Relaxed structures: InGa5As6

In InGa5As6, every As atom was replaced by P or Sb. Each began in the structure of InGa5As6, and the atoms and the lattice relaxed within its symmetry.

InGa5As6 (P-4m2), relaxed in r2SCAN:
{"group": "P-4m2", "cell": {"a": 4.054, "c": 17.266}, "sites": [["As", "2g", 0, 0.5, 0.2435], ["As", "2g", 0, 0.5, 0.5947], ["As", "2g", 0, 0.5, 0.9188], ["Ga", "1a", 0, 0, 0], ["Ga", "2e", 0, 0, 0.3249], ["Ga", "2f", 0.5, 0.5, 0.1624], ["In", "1c", 0.5, 0.5, 0.5]]}

InGa5P6 (P-4m2), relaxed in r2SCAN:
{"group": "P-4m2", "cell": {"a": 3.902, "c": 16.638}, "sites": [["Ga", "1a", 0, 0, 0], ["Ga", "2e", 0, 0, 0.3243], ["Ga", "2f", 0.5, 0.5, 0.1621], ["In", "1c", 0.5, 0.5, 0.5], ["P", "2g", 0, 0.5, 0.2431], ["P", "2g", 0, 0.5, 0.5955], ["P", "2g", 0, 0.5, 0.919]]}

InGa5P6 (P-4m2), relaxed in PBEsol:
{"group": "P-4m2", "cell": {"a": 3.892, "c": 16.583}, "sites": [["Ga", "1a", 0, 0, 0], ["Ga", "2e", 0, 0, 0.3244], ["Ga", "2f", 0.5, 0.5, 0.1622], ["In", "1c", 0.5, 0.5, 0.5], ["P", "2g", 0, 0.5, 0.2432], ["P", "2g", 0, 0.5, 0.5953], ["P", "2g", 0, 0.5, 0.9189]]}

InGa5Sb6 (P-4m2), relaxed in PBEsol:
{"group": "P-4m2", "cell": {"a": 4.373, "c": 18.531}, "sites": [["Ga", "1a", 0, 0, 0], ["Ga", "2e", 0, 0, 0.3259], ["Ga", "2f", 0.5, 0.5, 0.1629], ["In", "1c", 0.5, 0.5, 0.5], ["Sb", "2g", 0, 0.5, 0.2444], ["Sb", "2g", 0, 0.5, 0.5931], ["Sb", "2g", 0, 0.5, 0.9186]]}

InGa5P6 (P-4m2), held on the lattice of InGa5As6, relaxed in r2SCAN:
{"group": "P-4m2", "cell": {"a": 4.054, "c": 17.266}, "sites": [["Ga", "1a", 0, 0, 0], ["Ga", "2e", 0, 0, 0.3248], ["Ga", "2f", 0.5, 0.5, 0.1623], ["In", "1c", 0.5, 0.5, 0.5], ["P", "2g", 0, 0.5, 0.2435], ["P", "2g", 0, 0.5, 0.5948], ["P", "2g", 0, 0.5, 0.9189]]}

InGa5P6 (P-4m2), held on the lattice of InGa5As6, relaxed in PBEsol:
{"group": "P-4m2", "cell": {"a": 4.049, "c": 17.221}, "sites": [["Ga", "1a", 0, 0, 0], ["Ga", "2e", 0, 0, 0.325], ["Ga", "2f", 0.5, 0.5, 0.1624], ["In", "1c", 0.5, 0.5, 0.5], ["P", "2g", 0, 0.5, 0.2436], ["P", "2g", 0, 0.5, 0.5945], ["P", "2g", 0, 0.5, 0.9188]]}
